Fe2MnNi (R-3m)

Fe2MnNi was modelled from Fe2CoNi (R-3m; itself made from Ni by substitution) by replacing Co by Mn.

How was it computed?
We optimised the atoms and lattice with plane-wave PBEsol in VASP, keeping the symmetry. For comparison we relaxed it with the machine-learned potential SevenNet-0.

Computing times, on virtual CPUs of a shared server
Method | k-points | One run
PBEsol (VASP) | 18×18×18 | 6.2 min on 8 CPUs
SevenNet-0 | n/a | 1.7 s on 1 CPU
One run is the wall time to compute the 4-atom cell from scratch, at fixed geometry with those k-points, plus any analysis of its bands, orbitals and charges, which differs between methods.

The formation energy's elemental references include antiferromagnetic fcc Mn. Bulk Fe2MnNi was computed with parallel spins. At its relaxed geometry under PBEsol, one antiparallel start ends within 15 meV per magnetic atom, so the true order is left open.

Where are the atoms?
The crystal is trigonal (R-3m). Its primitive cell in extended XYZ format, in Å:
4
Lattice="1.2172 2.1082 0 -1.2172 2.1082 0 0 -1.4055 8.034" pbc="T T T"
Fe 0 2.811 1.976
Fe 0 0 6.058
Mn 0 0 0
Ni 0 1.405 4.017

What is known of its stability?
At 0 K, SevenNet-0 finds it unstable, with imaginary vibration in a supercell of 64 atoms (down to 50i cm⁻¹). In PBEsol it is unstable against its elements.

What does the calculation predict?
Property | Method and value
Formation energy (eV/atom) | SevenNet-0 gives 0.019
Volume per atom (Å³) | SevenNet-0 gives 10.98
Bulk modulus (GPa) | SevenNet-0 gives 173